Relaxed structures: Zr2SeTe3

The Se and Te atoms of Zr2SeTe3 were arranged in different patterns on the sites that they share. All patterns used one cell of 12 atoms with 8 of these sites, and the atoms and the lattice relaxed.

Zr2SeTe3 (P3m1), P3m1 order with 20% unlike pairs, relaxed in PBE+D3(BJ) (VASP):
{"group": "P3m1", "cell": {"a": 3.818, "c": 13.309}, "sites": [["Se", "1a", 0, 0, 0.1187], ["Te", "1a", 0, 0, 0.3808], ["Te", "1c", "2/3", "1/3", 0.6143], ["Te", "1c", "2/3", "1/3", 0.8959], ["Zr", "1a", 0, 0, 0.7552], ["Zr", "1c", "2/3", "1/3", 0.2352]]}

Zr2SeTe3 (P-3m1), P-3m1 order with 20% unlike pairs, relaxed in PBE+D3(BJ) (VASP):
{"group": "P-3m1", "cell": {"a": 3.819, "c": 26.586}, "sites": [["Se", "2d", "1/3", "2/3", 0.8107], ["Te", "2d", "1/3", "2/3", 0.3007], ["Te", "2d", "1/3", "2/3", 0.4417], ["Te", "2d", "1/3", "2/3", 0.9418], ["Zr", "2d", "1/3", "2/3", 0.1311], ["Zr", "2d", "1/3", "2/3", 0.6288]]}

Zr2SeTe3 (P-3m1), P-3m1 order with 5% unlike pairs, relaxed in PBE+D3(BJ) (VASP):
{"group": "P-3m1", "cell": {"a": 3.818, "c": 26.621}, "sites": [["Se", "2d", "1/3", "2/3", 0.9464], ["Te", "2d", "1/3", "2/3", 0.3012], ["Te", "2d", "1/3", "2/3", 0.442], ["Te", "2d", "1/3", "2/3", 0.8154], ["Zr", "2d", "1/3", "2/3", 0.1117], ["Zr", "2d", "1/3", "2/3", 0.6285]]}
